Trigonal Hg2Mg4Se5Te from first principles

This crystal was derived from Hg2Zn4Se5Te (P3m1; itself made from ZnSe by substitution) by replacing Zn by Mg.

How was it computed?
VASP relaxed the cell in r2SCAN, with PBE PAW potentials (Mg, Se, Te, Hg), a 500 eV cutoff, Gaussian smearing of 0.1 eV. That geometry also served for the hybrid HSE06 (VASP). A copy was also relaxed with PBEsol (VASP) and the machine-learned potential SevenNet-l3i5.

Computing times, on virtual CPUs of a shared Intel Xeon server
Method | k-points | One run
r2SCAN (VASP) | 9×9×2 | not given
r2SCAN (GPAW) | 9×9×2 | 10 min on 8 CPUs
PBEsol (VASP) | 9×9×2 | not given
HSE06 (VASP) | 5×5×1 | not given
SevenNet-l3i5 | n/a | 1 s on 1 CPU
One run is the wall time to compute the 12-atom cell from scratch, at fixed geometry with those k-points, plus any analysis of its bands, orbitals and charges, which differs between methods.

Spin-orbit coupling is left out of the properties listed below, though the crystal holds Hg and Te.

Where are the atoms?
The crystal is trigonal (P3m1). Its primitive cell in extended XYZ format, in Å:
12
Lattice="4.3249 0 0 -2.1624 3.7455 0 0 0 20.9856" pbc="T T T"
Mg 0 2.497 0.019
Mg 2.162 1.248 3.346
Mg 0 2.497 6.657
Mg 0 2.497 14.06
Se 0 2.497 2.603
Se 2.162 1.248 5.928
Se 2.162 1.248 13.357
Se 0 2.497 16.655
Se 2.162 1.248 20.288
Te 0 2.497 9.473
Hg 2.162 1.248 10.687
Hg 2.162 1.248 17.596

What does the calculation predict?
Band gap (eV): r2SCAN gives 0.17, HSE06 gives 0.58, PBEsol gives 0.00
Formation energy (eV/atom): r2SCAN gives −1.011, PBEsol gives −0.833, SevenNet-l3i5 gives −0.845
Volume per atom (Å³): r2SCAN gives 28.33, PBEsol gives 28.05, SevenNet-l3i5 gives 29.35
Bulk modulus (GPa): SevenNet-l3i5 gives 41

The r2SCAN gap is so narrow that the bands may be crossed or inverted.

What is known of its stability?
At 0 K, SevenNet-l3i5 finds a vibration that is very soft or unstable.